Computed properties of Pb3CdSeTe3 (Cm)

The starting structure is that of PbTe (Fm-3m), with 1/4 of the Pb replaced by Cd and 1/4 of the Te replaced by Se in one ordered arrangement.

r2SCAN: meta-GGA DFT (VASP), gave the structure
HSE06: hybrid DFT (VASP), at the r2SCAN geometry
PBEsol: plane-wave DFT (VASP), relaxed for itself

Computing times, on virtual CPUs of a shared Intel Xeon server
Method | k-points | One run
r2SCAN (VASP) | 6×6×4 | not given
r2SCAN (GPAW) | 6×6×4 | 10 min on 8 CPUs
PBEsol (VASP) | 6×6×4 | not given
GLLB-SC (GPAW) | 6×6×4 | 4.5 min on 2 CPUs
v2-sregTM (VASP) | 6×6×4 | not given
HSE06 (VASP) | 4×4×2 | not given
One run is the wall time to compute the 8-atom cell from scratch, at fixed geometry with those k-points, plus any analysis of its bands, orbitals and charges, which differs between methods.

Spin-orbit coupling is left out of the properties listed below, though the crystal holds Pb and Te.

data_Pb3CdSeTe3
_symmetry_space_group_name_H-M 'Cm'
_symmetry_Int_Tables_number 8
_cell_length_a 14.81
_cell_length_b 4.442
_cell_length_c 7.927
_cell_angle_alpha 90
_cell_angle_beta 98.37
_cell_angle_gamma 90
loop_
_atom_site_label
_atom_site_fract_x
_atom_site_fract_y
_atom_site_fract_z
Se1 0.2507 0 0.7648
Cd1 0.3617 0 0.079
Te1 0.9935 0 0.0237
Te2 0.504 0 0.5159
Te3 0.767 0 0.2504
Pb1 0.1252 0 0.3699
Pb2 0.6286 0 0.8679
Pb3 0.8692 0 0.6283

Cd has 1 Se at 2.78 and 4 Te at 3.03 to 3.05 Å.

Property | Method and value
Band gap (eV) | r2SCAN gives 0.79, HSE06 gives 1.00, PBEsol gives 0.34
Formation energy (eV/atom) | r2SCAN gives −0.517, PBEsol gives −0.375
Volume per atom (Å³) | r2SCAN gives 32.24, PBEsol gives 30.51
Harmonic-mean electron mass (m_e) | r2SCAN gives 0.202, PBEsol gives 0.165
Harmonic-mean hole mass (m_e) | r2SCAN gives 0.27

In r2SCAN the gap is indirect; the valence edge is mainly Te p and Pb s; the conduction edge is mainly Pb p and Cd s.

At 0 K, the machine-learned potential PET-OMat-S finds no imaginary vibration in a supercell of 64 atoms.